Relaxed structures: ScIrGa

Films of ScIrGa with (001) faces were cut to different thicknesses. Each has the bulk's composition, and bare surfaces. Indices refer to the conventional cell of the ordered crystal (Pnma). The in-plane lattice was held at the bulk's, and all atoms relaxed.

ScIrGa (Pnma), relaxed in PBEsol:
{"group": "Pnma", "cell": {"a": 6.27, "b": 4.252, "c": 7.482}, "sites": [["Ga", "4c", 0.1623, 0.25, 0.4349], ["Ir", "4c", 0.2417, 0.75, 0.6108], ["Sc", "4c", 0.0221, 0.25, 0.8123]]}

The (001) surface of ScIrGa (Pnma), 3.7 Å film, relaxed in r2SCAN:
6
Lattice="6.3587 0 0 0 4.2695 0 0 0 15.7693" pbc="T T F"
Ga 6.045 3.202 6.016
Sc 2.865 1.067 7.234
Ir 1.276 3.202 7.885
Ir 4.455 3.202 7.885
Sc 6.045 1.067 8.535
Ga 2.865 3.202 9.753

The (001) surface of ScIrGa (Pnma), 3.7 Å film, relaxed in PBEsol:
6
Lattice="6.2706 0 0 0 4.2515 0 0 0 15.7693" pbc="T T F"
Ga 5.961 3.189 5.991
Sc 2.825 1.063 7.241
Ir 1.258 3.189 7.885
Ir 4.393 3.189 7.885
Sc 5.961 1.063 8.528
Ga 2.826 3.189 9.778

The (001) surface of ScIrGa (Pnma), 7.5 Å film, relaxed in r2SCAN:
12
Lattice="6.3587 0 0 0 4.2695 0 0 0 19.511" pbc="T T F"
Ga 6.055 3.202 6.524
Sc 3.523 1.067 6.86
Ir 1.921 3.202 7.386
Ir 4.513 3.202 8.386
Sc 0.606 1.067 8.511
Ga 4.151 1.067 9.675
Ga 2.208 3.202 9.836
Sc 5.752 3.202 11
Ir 1.846 1.067 11.125
Ir 4.438 1.067 12.125
Sc 2.836 3.202 12.651
Ga 0.303 1.067 12.987

The (001) surface of ScIrGa (Pnma), 7.5 Å film, relaxed in PBEsol:
12
Lattice="6.2706 0 0 0 4.2515 0 0 0 19.511" pbc="T T F"
Ga 6.004 3.189 6.49
Sc 3.492 1.063 6.85
Ir 1.937 3.189 7.408
Ir 4.493 3.189 8.386
Sc 0.603 1.063 8.515
Ga 4.09 1.063 9.654
Ga 2.18 3.189 9.857
Sc 5.668 3.189 10.996
Ir 1.777 1.063 11.125
Ir 4.334 1.063 12.103
Sc 2.778 3.189 12.661
Ga 0.266 1.063 13.021

The (001) surface of ScIrGa (Pnma), 11.2 Å film, relaxed in r2SCAN:
18
Lattice="6.3587 0 0 0 4.2695 0 0 0 23.2526" pbc="T T F"
Ga 5.505 3.202 6.482
Ir 1.514 3.202 7.005
Sc 3.254 1.067 7.459
Sc 0.217 1.067 8.392
Ir 4.622 3.202 8.765
Ga 2.141 3.202 9.343
Ga 4.187 1.067 10.18
Ir 1.67 1.067 10.657
Sc 6.15 3.202 11.099
Sc 2.971 3.202 12.153
Ir 4.849 1.067 12.596
Ga 1.008 1.067 13.072
Ga 5.32 3.202 13.91
Ir 1.443 3.202 14.487
Sc 3.396 1.067 14.86
Sc 0.074 1.067 15.794
Ir 4.694 3.202 16.248
Ga 2.326 3.202 16.77

The (001) surface of ScIrGa (Pnma), 11.2 Å film, relaxed in PBEsol:
18
Lattice="6.2706 0 0 0 4.2515 0 0 0 23.2526" pbc="T T F"
Ga 5.415 3.189 6.456
Ir 1.507 3.189 7.013
Sc 3.216 1.063 7.465
Sc 0.214 1.063 8.386
Ir 4.576 3.189 8.767
Ga 2.105 3.189 9.356
Ga 4.135 1.063 10.174
Ir 1.63 1.063 10.666
Sc 6.057 3.189 11.103
Sc 2.922 3.189 12.15
Ir 4.766 1.063 12.587
Ga 0.999 1.063 13.079
Ga 5.24 3.189 13.897
Ir 1.44 3.189 14.486
Sc 3.35 1.063 14.867
Sc 0.081 1.063 15.787
Ir 4.642 3.189 16.24
Ga 2.28 3.189 16.797

The (001) surface of ScIrGa (Pnma), 15.0 Å film, relaxed in r2SCAN:
24
Lattice="6.3587 0 0 0 4.2695 0 0 0 26.9943" pbc="T T F"
Ga 5.536 3.202 6.474
Ir 1.546 3.202 6.995
Sc 3.283 1.067 7.462
Sc 0.253 1.067 8.39
Ir 4.664 3.202 8.759
Ga 2.176 3.202 9.334
Ga 4.228 1.067 10.174
Ir 1.711 1.067 10.63
Sc 6.194 3.202 11.125
Sc 3.021 3.202 12.161
Ir 4.83 1.067 12.595
Ga 0.987 1.067 13.037
Ga 5.372 3.202 13.957
Ir 1.529 3.202 14.399
Sc 3.338 1.067 14.833
Sc 0.164 1.067 15.87
Ir 4.648 3.202 16.364
Ga 2.131 3.202 16.82
Ga 4.183 1.067 17.66
Ir 1.695 1.067 18.236
Sc 6.106 3.202 18.604
Sc 3.075 3.202 19.533
Ir 4.813 1.067 19.999
Ga 0.823 1.067 20.52

The (001) surface of ScIrGa (Pnma), 15.0 Å film, relaxed in PBEsol:
24
Lattice="6.2706 0 0 0 4.2515 0 0 0 26.9943" pbc="T T F"
Ga 5.45 3.189 6.452
Ir 1.545 3.189 7.003
Sc 3.254 1.063 7.469
Sc 0.256 1.063 8.384
Ir 4.621 3.189 8.767
Ga 2.143 3.189 9.346
Ga 4.184 1.063 10.173
Ir 1.676 1.063 10.639
Sc 6.106 3.189 11.132
Sc 2.973 3.189 12.15
Ir 4.753 1.063 12.595
Ga 0.986 1.063 13.044
Ga 5.285 3.189 13.95
Ir 1.518 3.189 14.399
Sc 3.297 1.063 14.844
Sc 0.164 1.063 15.862
Ir 4.595 3.189 16.355
Ga 2.087 3.189 16.821
Ga 4.127 1.063 17.648
Ir 1.649 1.063 18.228
Sc 6.015 3.189 18.611
Sc 3.017 3.189 19.525
Ir 4.726 1.063 19.992
Ga 0.821 1.063 20.542
